Relaxed structures: BeCd3TeSe3

In BeCd3TeSe3, every Be atom was replaced by Mg, Zn or Hg. Each began in the structure of BeCd3TeSe3, and the atoms and the lattice relaxed within its symmetry.

BeCd3TeSe3 (R3m), relaxed in LDA (GPAW):
{"group": "R3m", "cell": {"a": 8.261, "c": 10.255}, "sites": [["Be", "3a", 0, 0, 0.9881], ["Cd", "9b", 0.1711, 0.3423, 0.3386], ["Se", "9b", 0.1831, 0.3663, 0.5906], ["Te", "3a", 0, 0, 0.2245]]}

BeCd3TeSe3 (R3m), relaxed in PBE0-1/3 (VASP):
{"group": "R3m", "cell": {"a": 8.411, "c": 10.459}, "sites": [["Be", "3a", 0, 0, 0.9875], ["Cd", "9b", 0.171, 0.3421, 0.339], ["Se", "9b", 0.1839, 0.3679, 0.5907], ["Te", "3a", 0, 0, 0.2236]]}

MgCd3TeSe3 (R3m), relaxed in LDA (GPAW):
{"group": "R3m", "cell": {"a": 8.583, "c": 10.507}, "sites": [["Cd", "9b", 0.1708, 0.3417, 0.3377], ["Mg", "3a", 0, 0, 0.9851], ["Se", "9b", 0.168, 0.3359, 0.5859], ["Te", "3a", 0, 0, 0.2443]]}

MgCd3TeSe3 (R3m), relaxed in PBE0-1/3 (VASP):
{"group": "R3m", "cell": {"a": 8.741, "c": 10.726}, "sites": [["Cd", "9b", 0.1714, 0.3428, 0.3374], ["Mg", "3a", 0, 0, 0.9869], ["Se", "9b", 0.1696, 0.3392, 0.5857], ["Te", "3a", 0, 0, 0.2439]]}

ZnCd3TeSe3 (R3m), relaxed in HSE06 (VASP):
{"group": "R3m", "cell": {"a": 8.663, "c": 10.679}, "sites": [["Cd", "9b", 0.1718, 0.3436, 0.3373], ["Se", "9b", 0.1742, 0.3484, 0.5865], ["Te", "3a", 0, 0, 0.2382], ["Zn", "3a", 0, 0, 0.9904]]}

ZnCd3TeSe3 (R3m), relaxed in PBEsol (VASP):
{"group": "R3m", "cell": {"a": 8.577, "c": 10.579}, "sites": [["Cd", "9b", 0.1719, 0.3437, 0.3374], ["Se", "9b", 0.1745, 0.3491, 0.5867], ["Te", "3a", 0, 0, 0.2375], ["Zn", "3a", 0, 0, 0.9903]]}

ZnCd3TeSe3 (R3m), relaxed in PBE0-1/3 (VASP):
{"group": "R3m", "cell": {"a": 8.631, "c": 10.641}, "sites": [["Cd", "9b", 0.1719, 0.3437, 0.3373], ["Se", "9b", 0.1741, 0.3482, 0.5865], ["Te", "3a", 0, 0, 0.2382], ["Zn", "3a", 0, 0, 0.9903]]}

HgCd3TeSe3 (R3m), relaxed in HSE06 (VASP):
{"group": "R3m", "cell": {"a": 8.854, "c": 10.834}, "sites": [["Cd", "9b", 0.1734, 0.3469, 0.3349], ["Hg", "3a", 0, 0, 0.9965], ["Se", "9b", 0, 0.5, 0.2486], ["Te", "3a", 0, 0, 0.2529]]}

HgCd3TeSe3 (R3m), relaxed in PBEsol (VASP):
{"group": "R3m", "cell": {"a": 8.78, "c": 10.731}, "sites": [["Cd", "9b", 0.1739, 0.3479, 0.3344], ["Hg", "3a", 0, 0, 0.9974], ["Se", "9b", 0.1667, 0.3334, 0.5816], ["Te", "3a", 0, 0, 0.2547]]}

HgCd3TeSe3 (R3m), relaxed in r2SCAN (VASP):
{"group": "R3m", "cell": {"a": 8.851, "c": 10.822}, "sites": [["Cd", "9b", 0.1741, 0.3481, 0.3344], ["Hg", "3a", 0, 0, 0.9979], ["Se", "9b", 0.0002, 0.5001, 0.2481], ["Te", "3a", 0, 0, 0.2546]]}

HgCd3TeSe3 (R3m), relaxed in LDA (GPAW):
{"group": "R3m", "cell": {"a": 8.649, "c": 10.575}, "sites": [["Cd", "9b", 0.1735, 0.3471, 0.3346], ["Hg", "3a", 0, 0, 0.9968], ["Se", "9b", 0.001, 0.5005, 0.2482], ["Te", "3a", 0, 0, 0.2548]]}

HgCd3TeSe3 (R3m), relaxed in PBE0-1/3 (VASP):
{"group": "R3m", "cell": {"a": 8.818, "c": 10.793}, "sites": [["Cd", "9b", 0.1734, 0.3469, 0.335], ["Hg", "3a", 0, 0, 0.9963], ["Se", "9b", 0.1667, 0.3335, 0.582], ["Te", "3a", 0, 0, 0.2527]]}
